Relaxed structures: Ce2Ru3Pt3B4

A uniaxial stress strained Ce2Ru3Pt3B4 along [0001]. Positive strain is tensile. The atoms and the rest of the lattice relaxed, so that the only stress is the imposed one.

Ce2Ru3Pt3B4 (P6/mmm), -0.75% uniaxial strain along [0001], spin-polarized, relaxed in PBEsol (VASP):
{"group": "P6/mmm", "cell": {"a": 5.672, "c": 5.777}, "sites": [["B", "4h", "1/3", "2/3", 0.2578], ["Ce", "2e", 0, 0, 0.2661], ["Pt", "3f", 0, 0.5, 0], ["Ru", "3g", 0, 0.5, 0.5]]}

Ce2Ru3Pt3B4 (P6/mmm), +0.75% uniaxial strain along [0001], spin-polarized, relaxed in PBEsol (VASP):
{"group": "P6/mmm", "cell": {"a": 5.64, "c": 5.865}, "sites": [["B", "4h", "1/3", "2/3", 0.2579], ["Ce", "2e", 0, 0, 0.2689], ["Pt", "3f", 0, 0.5, 0], ["Ru", "3g", 0, 0.5, 0.5]]}

Ce2Ru3Pt3B4 (P6/mmm), +1.5% uniaxial strain along [0001], spin-polarized, relaxed in PBEsol (VASP):
{"group": "P6/mmm", "cell": {"a": 5.619, "c": 5.908}, "sites": [["B", "4h", "1/3", "2/3", 0.258], ["Ce", "2e", 0, 0, 0.2705], ["Pt", "3f", 0, 0.5, 0], ["Ru", "3g", 0, 0.5, 0.5]]}

Ce2Ru3Pt3B4 (P6/mmm), +1.5% uniaxial strain along [0001], other dimensions held, spin-polarized, relaxed in PBEsol (VASP):
{"group": "P6/mmm", "cell": {"a": 5.657, "c": 5.908}, "sites": [["B", "4h", "1/3", "2/3", 0.258], ["Ce", "2e", 0, 0, 0.2699], ["Pt", "3f", 0, 0.5, 0], ["Ru", "3g", 0, 0.5, 0.5]]}
